Relaxed structures: In3GaP3As

The amount of Cd in In3GaP3As was varied, by putting it in place of one In atom (next to 1 As and 3 P) in cells of 32 and 16 atoms. In each cell the atoms and the lattice relaxed.

Cd substituting for In (next to 1 As and 3 P) in In3GaP3As (Pmm2), 8.33% Cd, relaxed in PBEsol (VASP):
32
Lattice="-8.1827 -0.0017 -5.8333 8.1827 -0.0017 -5.8333 0 -8.2183 -5.8357" pbc="T T T"
In 0.029 -8.21 -17.435
As 2.046 -8.212 -13.193
P -2.029 -4.112 -12.959
P 2.046 -4.098 -12.938
Ga 0.021 -4.119 -11.672
Ga 4.07 -4.119 -11.672
In -4.12 -8.208 -11.602
P -4.095 -6.017 -10.276
P 0.003 -6.038 -10.262
P 4.088 -6.038 -10.262
P -4.097 -2.193 -10.277
P 0.003 -2.19 -10.274
P 4.088 -2.19 -10.274
In -6.137 -6.003 -8.759
In -2.051 -6.038 -8.774
In 6.142 -6.038 -8.774
Cd -6.137 -2.228 -8.8
In -2.061 -2.186 -8.79
In 2.046 -2.183 -8.771
In 6.152 -2.186 -8.79
In 2.046 -6.05 -8.741
As -2.055 -0.005 -7.358
P -2.062 -4.111 -7.126
P 2.046 -4.101 -7.112
Ga -0.017 -4.087 -5.842
Ga 4.109 -4.087 -5.842
In -0.006 -0.016 -5.75
In 4.097 -0.016 -5.75
P 0.004 -6.015 -4.442
P 0.006 -2.191 -4.443
As 2.046 -0.044 -1.551
As -2.037 -0.003 -1.525

Cd substituting for In (next to 1 As and 3 P) in In3GaP3As (Pmm2), 16.7% Cd, relaxed in PBEsol (VASP):
16
Lattice="-4.0626 0.0005 -5.8948 4.0626 0.0005 -5.8948 0 -8.1653 0.0007" pbc="T T T"
In -0.027 -0.004 -11.701
P 0.007 -5.98 -10.372
P 0.009 -2.174 -10.387
As 2.031 -0.029 -7.465
As -2.031 0.001 -7.431
P -2.031 -4.07 -7.189
P 2.031 -4.077 -7.18
Ga 0.017 -4.07 -5.904
Ga 4.046 -4.07 -5.904
In 0.027 -0.004 -5.806
P -0.007 -5.981 -4.478
P -0.009 -2.175 -4.492
In 2.031 -5.984 -2.963
Cd -2.031 -2.216 -2.992
In 2.031 -2.169 -2.992
In -2.031 -5.981 -2.95
